LaNiZnGe (R3m)

This crystal was modelled from LaNiZnAl (R3m) by replacing Al by Ge.

Method
Structure relaxed by r2SCAN in our DFT code. Relaxed separately: the hybrid HSE06 (our DFT code).

Computing times, on virtual CPUs of a shared AMD EPYC server
Method | k-points | One run
r2SCAN (our DFT code) | 10×10×10 | 82 s on 1 CPU
r2SCAN+rVV10 (our DFT code) | 10×10×10 | 54 s on 1 CPU
OFR2 (VASP) | 10×10×10 | not given
HSE06 (our DFT code) | 8×8×8 | 82 s on 4 CPUs
HSE12+SOC (our DFT code) | 8×8×8 | 2.7 min on 16 CPUs
PBEsol+DMFT (w2dynamics) | 12×12×12 | not given
One run is the wall time to compute the 4-atom cell from scratch, at fixed geometry with those k-points, plus any analysis of its bands, orbitals and charges, which differs between methods. DMFT's k-points and times are for primitive cells, which can have fewer atoms, and one run covers its bands and all the iterations of its loop.

The properties listed below are for a state with no moment on Ni. The plasma energy is the unscreened one, from the bands' slopes on the Fermi surface, which was sampled on a fine grid of its own, and not on the k-mesh. It is not the plasmon's energy, which is shifted by transitions between bands. Among metals that have been measured, Drude fits to optical data mostly come within 10% of such values for simple and noble metals. They are up to about 40% lower for transition metals and their compounds, and lower still for strongly correlated ones. The mean over directions is a root mean square. The resistivity is only the part that phonons cause in a perfect, ordered crystal, by the Boltzmann equation with harmonic phonons and no thermal expansion. In tests, half of 74 compounds measured 1.1 to 2 times r2SCAN's value, or 1.2 to 2.1 times PBEsol's, in part from their defects. A quarter measured more, carbides often several times as much, and a few about a third less than was computed. The mean over directions is the inverse of the mean conductivity, and is near a polycrystal's value. HSE06 tends to make a metal's bands too wide and its moments too large, so a GGA is often nearer to measurement.

Structure
The crystal is trigonal, R3m (No. 160, hexagonal axes), with a = 4.133 Å, c = 15.986 Å. Its sites are Ge 3a (0, 0, 0.5286); Ni 3a (0, 0, 0.1862); Zn 3a (0, 0, 0.7919); La 3a (0, 0, 0.9964).

Properties
Method | Formation energy (eV/atom) | Volume per atom (Å³) | Resistivity from phonons at 300 K (mean over directions), in μΩ cm | Drude plasma energy (mean over directions), in eV
r2SCAN | −0.503 | 19.70 | 49.3 | 4.08
HSE06 | −0.525 | 19.75 | n/a | n/a

It has no band gap in r2SCAN, and the states at the Fermi level are mainly La d and Ni d. It has none in HSE06 or HSE12+SOC either. Dynamical mean-field theory (PBEsol+DMFT in w2dynamics; U = 8.5 eV and J = 0.93 eV on Ni d; no 4f states) describes the paramagnet at 600 K. Such results depend on U and J. The paramagnet is a Fermi liquid. It has a mass enhancement of 1.1 and no large unscreened d moment.

Stability
At 0 K, r2SCAN finds no imaginary vibration in a supercell of 256 atoms.